Computed properties of ZrMoHfTaC2N2 (C2/m)

This crystal was built from TiHfCN (C2/m; itself made from TiN by substitution) by making a 2 + 2 superlattice of Hf and Ta (001) planes (on the ordered crystal's own axes), then replacing Ti by Zr, then replacing 50% of the Zr by Mo in an ordered pattern.

r2SCAN: meta-GGA DFT (our DFT code), gave the structure
HSE06: hybrid DFT (our DFT code), at the r2SCAN geometry
PBEsol: plane-wave DFT (our DFT code), relaxed for itself

Computing times, on virtual CPUs of a shared AMD EPYC server
Method | k-points | One run
r2SCAN (our DFT code) | 10×10×3 | 4.1 min on 1 CPU
r2SCAN (VASP) | 10×10×3 | not given
PBEsol (our DFT code) | 10×10×3 | 93 s on 1 CPU
r2SCAN+rVV10 (our DFT code) | 10×10×3 | 2 min on 1 CPU
HSE06 (our DFT code) | 10×10×3 | 3.3 min on 12 CPUs
One run is the wall time to compute the 16-atom cell from scratch, at fixed geometry with those k-points, plus any analysis of its bands, orbitals and charges, which differs between methods.

The formation energy's elemental references include diamond-cubic C. HSE06 tends to make a metal's bands too wide and its moments too large, so a GGA is often nearer to measurement. The density of states is a broadened average over interpolated bands, and can be 20% or more from the value at the Fermi level itself.

data_ZrMoHfTaC2N2
_symmetry_space_group_name_H-M 'C2/m'
_symmetry_Int_Tables_number 12
_cell_length_a 10.466
_cell_length_b 3.164
_cell_length_c 11.149
_cell_angle_alpha 90
_cell_angle_beta 99.09
_cell_angle_gamma 90
loop_
_atom_site_label
_atom_site_fract_x
_atom_site_fract_y
_atom_site_fract_z
C1 0.3754 0 0.0639
C2 0.3705 0 0.5612
N1 0.1316 0 0.6866
N2 0.1285 0 0.1939
Mo1 0 0 0
Mo2 0 0 0.5
Zr1 0.4997 0 0.2518
Ta1 0.2561 0 0.3854
Hf1 0.7452 0 0.1197

At 0 K, PBEsol finds it unstable, with imaginary vibration at the zone centre (down to 36i cm⁻¹).

Property | r2SCAN | HSE06 | PBEsol
Formation energy (eV/atom) | −1.078 | n/a | −1.043
Volume per atom (Å³) | 11.39 | n/a | 11.15
Density of states within 0.4 eV of E_F (states/eV per atom) | 0.31 | 0.24 | 0.34

It has no band gap in r2SCAN. It has none in HSE06 either.